Orthorhombic Sc2ZrN2 from first principles

The starting structure is a calculated one from the Alexandria database (agm003400173).

The geometry is from r2SCAN (our DFT code, 500 eV cutoff) under symmetry constraints. Values from the hybrid HSE06 (our DFT code) follow a separate relaxation.

Computing times, on virtual CPUs of a shared AMD EPYC server
Method | k-points | One run
r2SCAN (our DFT code) | 13×13×13 | 69 s on 1 CPU
mBEEF (VASP) | 13×13×13 | not given
r2SCAN+rVV10 (our DFT code) | 13×13×13 | 1.8 min on 1 CPU
HSE06 (our DFT code) | 11×11×11 | 34 s on 8 CPUs
HISS (our DFT code) | 11×11×11 | 32 s on 8 CPUs
One run is the wall time to compute the 5-atom cell from scratch, at fixed geometry with those k-points, plus any analysis of its bands, orbitals and charges, which differs between methods.

The plasma energy is the unscreened one, from the bands' slopes on the Fermi surface, which was sampled on a fine grid of its own, and not on the k-mesh. It is not the plasmon's energy, which is shifted by transitions between bands. Among metals that have been measured, Drude fits to optical data mostly come within 10% of such values for simple and noble metals. They are up to about 40% lower for transition metals and their compounds, and lower still for strongly correlated ones. The mean over directions is a root mean square. The resistivity is only the part that phonons cause in a perfect, ordered crystal, by the Boltzmann equation with harmonic phonons and no thermal expansion. In tests, half of 74 compounds measured 1.1 to 2 times r2SCAN's value, or 1.2 to 2.1 times PBEsol's, in part from their defects. A quarter measured more, carbides often several times as much, and a few about a third less than was computed. The mean over directions is the inverse of the mean conductivity, and is near a polycrystal's value. HSE06 tends to make a metal's bands too wide and its moments too large, so a GGA is often nearer to measurement.

data_Sc2ZrN2
_symmetry_space_group_name_H-M 'Immm'
_symmetry_Int_Tables_number 71
_cell_length_a 3.223
_cell_length_b 4.478
_cell_length_c 9.831
_cell_angle_alpha 90
_cell_angle_beta 90
_cell_angle_gamma 90
loop_
_atom_site_label
_atom_site_fract_x
_atom_site_fract_y
_atom_site_fract_z
N1 0.5 0 0.1653
Sc1 0 0 0.3174
Zr1 0 0 0

At 0 K, r2SCAN finds no imaginary vibration in a supercell of 320 atoms.

Formation energy (eV/atom): r2SCAN gives −1.703, HSE06 gives −1.618
Volume per atom (Å³): r2SCAN gives 14.19, HSE06 gives 14.05
Resistivity from phonons at 300 K (mean over directions), in μΩ cm: r2SCAN gives 28.0
Drude plasma energy (mean over directions), in eV: r2SCAN gives 4.08

It has no band gap in r2SCAN, and the states at the Fermi level are mainly Sc d and Zr d. It has none in HSE06 or HISS either. PBEsol in our DFT code disagrees on the resistivity from phonons at 300 K (mean over directions), giving 19.8 μΩ cm.